Relaxed structures: Ba3SrZn2As2Sb2

In Ba3SrZn2As2Sb2, every As atom was replaced by P or Bi. Each began in the structure of Ba3SrZn2As2Sb2, and the atoms and the lattice relaxed within its symmetry.

Ba3SrZn2As2Sb2 (Pm), relaxed in r2SCAN:
{"group": "Pm", "cell": {"a": 7.899, "b": 4.59, "c": 9.869, "beta": 106.27}, "sites": [["As", "1a", 0.1699, 0, 0.1838], ["As", "1b", 0.8227, 0.5, 0.8257], ["Ba", "1a", 0.7642, 0, 0.0398], ["Ba", "1a", 0.8156, 0, 0.5967], ["Ba", "1b", 0.2314, 0.5, 0.9666], ["Sb", "1a", 0.3215, 0, 0.6873], ["Sb", "1b", 0.6673, 0.5, 0.3037], ["Sr", "1b", 0.214, 0.5, 0.3994], ["Zn", "1a", 0.4802, 0, 0.2671], ["Zn", "1b", 0.5132, 0.5, 0.7299]]}

Ba3SrZn2As2Sb2 (Pm), relaxed in r2SCAN+SOC:
{"group": "Pm", "cell": {"a": 7.9, "b": 4.589, "c": 9.865, "beta": 106.27}, "sites": [["As", "1a", 0.1699, 0, 0.1839], ["As", "1b", 0.8227, 0.5, 0.8256], ["Ba", "1a", 0.7642, 0, 0.0397], ["Ba", "1a", 0.8156, 0, 0.5965], ["Ba", "1b", 0.2314, 0.5, 0.9666], ["Sb", "1a", 0.3215, 0, 0.6874], ["Sb", "1b", 0.6672, 0.5, 0.3036], ["Sr", "1b", 0.2142, 0.5, 0.3996], ["Zn", "1a", 0.4801, 0, 0.267], ["Zn", "1b", 0.5132, 0.5, 0.7301]]}

Ba3SrZn2As2Sb2 (Pm), relaxed in HSE12s:
{"group": "Pm", "cell": {"a": 7.973, "b": 4.594, "c": 9.84, "beta": 106.21}, "sites": [["As", "1a", 0.17, 0, 0.1837], ["As", "1b", 0.8231, 0.5, 0.8253], ["Ba", "1a", 0.7676, 0, 0.0406], ["Ba", "1a", 0.8208, 0, 0.5975], ["Ba", "1b", 0.2283, 0.5, 0.966], ["Sb", "1a", 0.321, 0, 0.6869], ["Sb", "1b", 0.6673, 0.5, 0.3041], ["Sr", "1b", 0.208, 0.5, 0.3984], ["Zn", "1a", 0.4799, 0, 0.2691], ["Zn", "1b", 0.5139, 0.5, 0.7283]]}

Ba3SrZn2P2Sb2 (Pm), relaxed in PBEsol:
{"group": "Pm", "cell": {"a": 7.644, "b": 4.507, "c": 9.6, "beta": 106.38}, "sites": [["Ba", "1a", 0.7631, 0, 0.0369], ["Ba", "1a", 0.8171, 0, 0.6022], ["Ba", "1b", 0.2337, 0.5, 0.9691], ["P", "1a", 0.1677, 0, 0.1809], ["P", "1b", 0.8269, 0.5, 0.8284], ["Sb", "1a", 0.323, 0, 0.6848], ["Sb", "1b", 0.67, 0.5, 0.3066], ["Sr", "1b", 0.2028, 0.5, 0.3938], ["Zn", "1a", 0.475, 0, 0.2686], ["Zn", "1b", 0.5206, 0.5, 0.7287]]}

Ba3SrZn2P2Sb2 (Pm), relaxed in r2SCAN+SOC:
{"group": "Pm", "cell": {"a": 7.784, "b": 4.553, "c": 9.802, "beta": 106.88}, "sites": [["Ba", "1a", 0.7678, 0, 0.0374], ["Ba", "1a", 0.814, 0, 0.6022], ["Ba", "1b", 0.2294, 0.5, 0.9687], ["P", "1a", 0.1741, 0, 0.1837], ["P", "1b", 0.821, 0.5, 0.8262], ["Sb", "1a", 0.3216, 0, 0.6869], ["Sb", "1b", 0.6709, 0.5, 0.3035], ["Sr", "1b", 0.2058, 0.5, 0.3939], ["Zn", "1a", 0.4779, 0, 0.2652], ["Zn", "1b", 0.5176, 0.5, 0.7323]]}

Ba3SrZn2P2Sb2 (Pm), relaxed in HSE12s:
{"group": "Pm", "cell": {"a": 7.84, "b": 4.556, "c": 9.778, "beta": 106.89}, "sites": [["Ba", "1a", 0.7708, 0, 0.0373], ["Ba", "1a", 0.8193, 0, 0.6039], ["Ba", "1b", 0.2267, 0.5, 0.9692], ["P", "1a", 0.1737, 0, 0.1836], ["P", "1b", 0.8221, 0.5, 0.8261], ["Sb", "1a", 0.3209, 0, 0.6863], ["Sb", "1b", 0.6723, 0.5, 0.3039], ["Sr", "1b", 0.1977, 0.5, 0.3919], ["Zn", "1a", 0.4785, 0, 0.2675], ["Zn", "1b", 0.5178, 0.5, 0.7303]]}

Ba3SrZn2P2Sb2 (Pm), relaxed in HSE06:
{"group": "Pm", "cell": {"a": 7.828, "b": 4.553, "c": 9.773, "beta": 106.86}, "sites": [["Ba", "1a", 0.7701, 0, 0.0373], ["Ba", "1a", 0.8179, 0, 0.6035], ["Ba", "1b", 0.2272, 0.5, 0.9692], ["P", "1a", 0.1732, 0, 0.1834], ["P", "1b", 0.8224, 0.5, 0.8262], ["Sb", "1a", 0.3213, 0, 0.6866], ["Sb", "1b", 0.6716, 0.5, 0.3038], ["Sr", "1b", 0.2002, 0.5, 0.3925], ["Zn", "1a", 0.4779, 0, 0.2669], ["Zn", "1b", 0.5182, 0.5, 0.7307]]}

Ba3SrZn2Bi2Sb2 (Pm), relaxed in PBEsol:
{"group": "Pm", "cell": {"a": 8.469, "b": 4.637, "c": 8.849, "beta": 90.55}, "sites": [["Ba", "1a", 0.7579, 0, 0.0101], ["Ba", "1a", 0.7702, 0, 0.4909], ["Ba", "1b", 0.2394, 0.5, 0.9912], ["Bi", "1a", 0.0927, 0, 0.2559], ["Bi", "1b", 0.9112, 0.5, 0.7526], ["Sb", "1a", 0.4262, 0, 0.7394], ["Sb", "1b", 0.5675, 0.5, 0.2576], ["Sr", "1b", 0.2366, 0.5, 0.5043], ["Zn", "1a", 0.4062, 0, 0.2622], ["Zn", "1b", 0.5919, 0.5, 0.7357]]}

Ba3SrZn2Bi2Sb2 (Pm), relaxed in r2SCAN+SOC:
{"group": "Pm", "cell": {"a": 8.575, "b": 4.693, "c": 9.023, "beta": 90.44}, "sites": [["Ba", "1a", 0.7603, 0, 0.0087], ["Ba", "1a", 0.7708, 0, 0.4921], ["Ba", "1b", 0.237, 0.5, 0.9926], ["Bi", "1a", 0.0944, 0, 0.2576], ["Bi", "1b", 0.9099, 0.5, 0.7518], ["Sb", "1a", 0.4273, 0, 0.7401], ["Sb", "1b", 0.5659, 0.5, 0.256], ["Sr", "1b", 0.2365, 0.5, 0.5033], ["Zn", "1a", 0.4059, 0, 0.2601], ["Zn", "1b", 0.5919, 0.5, 0.7379]]}

Ba3SrZn2Bi2Sb2 (Pm), relaxed in HSE12s:
{"group": "Pm", "cell": {"a": 8.616, "b": 4.709, "c": 8.995, "beta": 90.55}, "sites": [["Ba", "1a", 0.7629, 0, 0.009], ["Ba", "1a", 0.7746, 0, 0.4914], ["Ba", "1b", 0.2351, 0.5, 0.9924], ["Bi", "1a", 0.0964, 0, 0.2569], ["Bi", "1b", 0.9075, 0.5, 0.752], ["Sb", "1a", 0.4263, 0, 0.7397], ["Sb", "1b", 0.5674, 0.5, 0.2566], ["Sr", "1b", 0.2317, 0.5, 0.5037], ["Zn", "1a", 0.407, 0, 0.2624], ["Zn", "1b", 0.5911, 0.5, 0.7361]]}

Ba3SrZn2Bi2Sb2 (Pm), relaxed in HSE06:
{"group": "Pm", "cell": {"a": 8.602, "b": 4.702, "c": 8.998, "beta": 90.53}, "sites": [["Ba", "1a", 0.7624, 0, 0.0087], ["Ba", "1a", 0.774, 0, 0.4918], ["Ba", "1b", 0.2354, 0.5, 0.9927], ["Bi", "1a", 0.0958, 0, 0.2569], ["Bi", "1b", 0.908, 0.5, 0.752], ["Sb", "1a", 0.4261, 0, 0.7398], ["Sb", "1b", 0.5675, 0.5, 0.2565], ["Sr", "1b", 0.2325, 0.5, 0.5033], ["Zn", "1a", 0.4068, 0, 0.2619], ["Zn", "1b", 0.5914, 0.5, 0.7364]]}

Ba3SrZn2P2Sb2 (Pm), held on the lattice of Ba3SrZn2As2Sb2, relaxed in r2SCAN:
{"group": "Pm", "cell": {"a": 7.903, "b": 4.592, "c": 9.859, "beta": 106.24}, "sites": [["Ba", "1a", 0.7717, 0, 0.0397], ["Ba", "1a", 0.8105, 0, 0.6012], ["Ba", "1b", 0.224, 0.5, 0.9667], ["P", "1a", 0.1737, 0, 0.1841], ["P", "1b", 0.8196, 0.5, 0.8255], ["Sb", "1a", 0.3265, 0, 0.6887], ["Sb", "1b", 0.662, 0.5, 0.3022], ["Sr", "1b", 0.2187, 0.5, 0.3948], ["Zn", "1a", 0.4733, 0, 0.2617], ["Zn", "1b", 0.5202, 0.5, 0.7353]]}

Ba3SrZn2P2Sb2 (Pm), held on the lattice of Ba3SrZn2As2Sb2, relaxed in PBEsol:
{"group": "Pm", "cell": {"a": 7.738, "b": 4.551, "c": 9.64, "beta": 105.55}, "sites": [["Ba", "1a", 0.7673, 0, 0.0389], ["Ba", "1a", 0.8136, 0, 0.6007], ["Ba", "1b", 0.2284, 0.5, 0.9673], ["P", "1a", 0.168, 0, 0.1821], ["P", "1b", 0.8252, 0.5, 0.827], ["Sb", "1a", 0.3272, 0, 0.6865], ["Sb", "1b", 0.6627, 0.5, 0.3055], ["Sr", "1b", 0.2133, 0.5, 0.3951], ["Zn", "1a", 0.4716, 0, 0.2657], ["Zn", "1b", 0.5225, 0.5, 0.7314]]}

Ba3SrZn2P2Sb2 (Pm), held on the lattice of Ba3SrZn2As2Sb2, relaxed in r2SCAN+SOC:
{"group": "Pm", "cell": {"a": 7.903, "b": 4.592, "c": 9.856, "beta": 106.24}, "sites": [["Ba", "1a", 0.7717, 0, 0.0397], ["Ba", "1a", 0.8105, 0, 0.6011], ["Ba", "1b", 0.224, 0.5, 0.9667], ["P", "1a", 0.1736, 0, 0.1842], ["P", "1b", 0.8196, 0.5, 0.8254], ["Sb", "1a", 0.3264, 0, 0.6888], ["Sb", "1b", 0.662, 0.5, 0.3021], ["Sr", "1b", 0.2189, 0.5, 0.395], ["Zn", "1a", 0.4732, 0, 0.2616], ["Zn", "1b", 0.5202, 0.5, 0.7354]]}

Ba3SrZn2P2Sb2 (Pm), held on the lattice of Ba3SrZn2As2Sb2, relaxed in HSE12s:
{"group": "Pm", "cell": {"a": 7.962, "b": 4.597, "c": 9.845, "beta": 106.23}, "sites": [["Ba", "1a", 0.7752, 0, 0.0399], ["Ba", "1a", 0.8149, 0, 0.6029], ["Ba", "1b", 0.2209, 0.5, 0.9669], ["P", "1a", 0.1736, 0, 0.1838], ["P", "1b", 0.8202, 0.5, 0.8255], ["Sb", "1a", 0.3251, 0, 0.688], ["Sb", "1b", 0.6634, 0.5, 0.3029], ["Sr", "1b", 0.2127, 0.5, 0.3929], ["Zn", "1a", 0.4742, 0, 0.2633], ["Zn", "1b", 0.5199, 0.5, 0.7339]]}

Ba3SrZn2P2Sb2 (Pm), held on the lattice of Ba3SrZn2As2Sb2, relaxed in HSE06:
{"group": "Pm", "cell": {"a": 7.956, "b": 4.593, "c": 9.827, "beta": 106.14}, "sites": [["Ba", "1a", 0.7745, 0, 0.04], ["Ba", "1a", 0.8134, 0, 0.6021], ["Ba", "1b", 0.2212, 0.5, 0.9667], ["P", "1a", 0.1727, 0, 0.1838], ["P", "1b", 0.8207, 0.5, 0.8254], ["Sb", "1a", 0.3263, 0, 0.6885], ["Sb", "1b", 0.6617, 0.5, 0.3025], ["Sr", "1b", 0.2158, 0.5, 0.3938], ["Zn", "1a", 0.4729, 0, 0.2626], ["Zn", "1b", 0.5208, 0.5, 0.7345]]}
